Cubic LiPtCdGa from first principles

LiPtCdGa was built from MgPtAgGa (F-43m; itself made from MgPtZn2 by substitution) by replacing Mg by In, then replacing In by Li, then replacing Ag by Cd.

Method
The geometry is from PBEsol (GPAW, 550 eV cutoff) under symmetry constraints. Values from the machine-learned potential PET-OMAD-S, TPSS (VASP) and LDA (VASP) follow a separate relaxation.

Computing times, on virtual CPUs of a shared server
Method | k-points | One run
PBEsol (GPAW) | 11×11×11 | 39 s on 2 CPUs
LDA (VASP) | 11×11×11 | not given
TPSS (VASP) | 11×11×11 | not given
PET-OMAD-S | n/a | under 1 s on 1 CPU
One run is the wall time to compute the 4-atom cell from scratch, at fixed geometry with those k-points, plus any analysis of its bands, orbitals and charges, which differs between methods.

The density of states is a broadened average over interpolated bands, and can be 20% or more from the value at the Fermi level itself.

Structure
data_LiPtCdGa
_symmetry_space_group_name_H-M 'F-43m'
_symmetry_Int_Tables_number 216
_cell_length_a 6.275
_cell_length_b 6.275
_cell_length_c 6.275
_cell_angle_alpha 90
_cell_angle_beta 90
_cell_angle_gamma 90
loop_
_atom_site_label
_atom_site_fract_x
_atom_site_fract_y
_atom_site_fract_z
Li1 0 0 0.5
Ga1 0.25 0.25 0.25
Cd1 0.25 0.25 0.75
Pt1 0 0 0

Properties
Property | Method and value
Formation energy (eV/atom) | PBEsol gives −0.511, PET-OMAD-S gives −0.498, TPSS gives −0.472, LDA gives −0.527
Volume per atom (Å³) | PBEsol gives 15.45, PET-OMAD-S gives 15.44, TPSS gives 15.85, LDA gives 15.07
Bulk modulus (GPa) | PBEsol gives 111, PET-OMAD-S gives 105
Density of states at E_F (states/eV per atom) | PBEsol gives 0.29, TPSS gives 0.29, LDA gives 0.28
Shear modulus (GPa) | PBEsol gives 26, PET-OMAD-S gives 22
Highest phonon at Γ (cm⁻¹) | PBEsol gives 344, PET-OMAD-S gives 333

It has no band gap in PBEsol.

Stability
At 0 K, PBEsol finds no imaginary vibration at the zone centre.